Relaxed structures: ScN

In ScN, one Sc atom in 16 was replaced by Na or Ru. All runs used one cell of 32 atoms, in which the atoms and the lattice relaxed.

ScN (Fm-3m), relaxed in rVV10 (our DFT code):
{"group": "Fm-3m", "cell": {"a": 4.53}, "sites": [["N", "4b", 0, 0, 0.5], ["Sc", "4a", 0, 0, 0]]}

ScN (Fm-3m), relaxed in vdW-DF3-opt2 (Quantum ESPRESSO):
{"group": "Fm-3m", "cell": {"a": 4.485}, "sites": [["N", "4b", 0, 0, 0.5], ["Sc", "4a", 0, 0, 0]]}

ScN (Fm-3m), relaxed in r2SCAN+D3(BJ) (our DFT code):
{"group": "Fm-3m", "cell": {"a": 4.48}, "sites": [["N", "4b", 0, 0, 0.5], ["Sc", "4a", 0, 0, 0]]}

ScN (Fm-3m), relaxed in HISS (our DFT code):
{"group": "Fm-3m", "cell": {"a": 4.481}, "sites": [["N", "4b", 0, 0, 0.5], ["Sc", "4a", 0, 0, 0]]}

Na substituting for Sc in ScN (Fm-3m), 1 in 16, relaxed in r2SCAN (our DFT code):
{"group": "Im-3m", "cell": {"a": 9.017}, "sites": [["N", "8c", 0.25, 0.25, 0.25], ["N", "12d", 0, 0.25, 0.5], ["N", "12e", 0, 0, 0.2622], ["Na", "2a", 0, 0, 0], ["Sc", "6b", 0, 0, 0.5], ["Sc", "24h", 0, 0.2483, 0.2483]]}

Na substituting for Sc in ScN (Fm-3m), 1 in 16, relaxed in PBEsol (Quantum ESPRESSO):
{"group": "Im-3m", "cell": {"a": 8.954}, "sites": [["N", "8c", 0.25, 0.25, 0.25], ["N", "12d", 0, 0.25, 0.5], ["N", "12e", 0, 0, 0.2625], ["Na", "2a", 0, 0, 0], ["Sc", "6b", 0, 0, 0.5], ["Sc", "24h", 0, 0.2485, 0.2485]]}

Na substituting for Sc in ScN (Fm-3m), 1 in 16, relaxed in rVV10 (our DFT code):
{"group": "Im-3m", "cell": {"a": 9.082}, "sites": [["N", "8c", 0.25, 0.25, 0.25], ["N", "12d", 0, 0.25, 0.5], ["N", "12e", 0, 0, 0.262], ["Na", "2a", 0, 0, 0], ["Sc", "6b", 0, 0, 0.5], ["Sc", "24h", 0, 0.2483, 0.2483]]}

Na substituting for Sc in ScN (Fm-3m), 1 in 16, relaxed in vdW-DF3-opt2 (Quantum ESPRESSO):
{"group": "Im-3m", "cell": {"a": 8.993}, "sites": [["N", "8c", 0.25, 0.25, 0.25], ["N", "12d", 0, 0.25, 0.5], ["N", "12e", 0, 0, 0.2621], ["Na", "2a", 0, 0, 0], ["Sc", "6b", 0, 0, 0.5], ["Sc", "24h", 0, 0.2484, 0.2484]]}

Na substituting for Sc in ScN (Fm-3m), 1 in 16, relaxed in r2SCAN+D3(BJ) (our DFT code):
{"group": "Im-3m", "cell": {"a": 8.981}, "sites": [["N", "8c", 0.25, 0.25, 0.25], ["N", "12d", 0, 0.25, 0.5], ["N", "12e", 0, 0, 0.2619], ["Na", "2a", 0, 0, 0], ["Sc", "6b", 0, 0, 0.5], ["Sc", "24h", 0, 0.2483, 0.2483]]}

Na substituting for Sc in ScN (Fm-3m), 1 in 16, relaxed in HSE06 (VASP):
{"group": "Im-3m", "cell": {"a": 9.017}, "sites": [["N", "8c", 0.25, 0.25, 0.25], ["N", "12d", 0, 0.25, 0.5], ["N", "12e", 0, 0, 0.2624], ["Na", "2a", 0, 0, 0], ["Sc", "6b", 0, 0, 0.5], ["Sc", "24h", 0, 0.2487, 0.2487]]}

Ru substituting for Sc in ScN (Fm-3m), 1 in 16, spin-polarized, relaxed in r2SCAN (our DFT code):
{"group": "Im-3m", "cell": {"a": 8.948}, "sites": [["N", "8c", 0.25, 0.25, 0.25], ["N", "12d", 0, 0.25, 0.5], ["N", "12e", 0, 0, 0.2489], ["Ru", "2a", 0, 0, 0], ["Sc", "6b", 0, 0, 0.5], ["Sc", "24h", 0, 0.2487, 0.2487]]}

Ru substituting for Sc in ScN (Fm-3m), 1 in 16, spin-polarized, relaxed in PBEsol (Quantum ESPRESSO):
{"group": "Im-3m", "cell": {"a": 8.88}, "sites": [["N", "8c", 0.25, 0.25, 0.25], ["N", "12d", 0, 0.25, 0.5], ["N", "12e", 0, 0, 0.2483], ["Ru", "2a", 0, 0, 0], ["Sc", "6b", 0, 0, 0.5], ["Sc", "24h", 0, 0.2487, 0.2487]]}

Ru substituting for Sc in ScN (Fm-3m), 1 in 16, spin-polarized, relaxed in rVV10 (our DFT code):
{"group": "Im-3m", "cell": {"a": 9.017}, "sites": [["N", "8c", 0.25, 0.25, 0.25], ["N", "12d", 0, 0.25, 0.5], ["N", "12e", 0, 0, 0.25], ["Ru", "2a", 0, 0, 0], ["Sc", "6b", 0, 0, 0.5], ["Sc", "24h", 0, 0.2488, 0.2488]]}

Ru substituting for Sc in ScN (Fm-3m), 1 in 16, spin-polarized, relaxed in r2SCAN+D3(BJ) (our DFT code):
{"group": "Im-3m", "cell": {"a": 8.913}, "sites": [["N", "8c", 0.25, 0.25, 0.25], ["N", "12d", 0, 0.25, 0.5], ["N", "12e", 0, 0, 0.249], ["Ru", "2a", 0, 0, 0], ["Sc", "6b", 0, 0, 0.5], ["Sc", "24h", 0, 0.2487, 0.2487]]}

Ru substituting for Sc in ScN (Fm-3m), 1 in 16, spin-polarized, relaxed in HSE06 (VASP):
{"group": "Im-3m", "cell": {"a": 8.945}, "sites": [["N", "8c", 0.25, 0.25, 0.25], ["N", "12d", 0, 0.25, 0.5], ["N", "12e", 0, 0, 0.2483], ["Ru", "2a", 0, 0, 0], ["Sc", "6b", 0, 0, 0.5], ["Sc", "24h", 0, 0.2487, 0.2487]]}
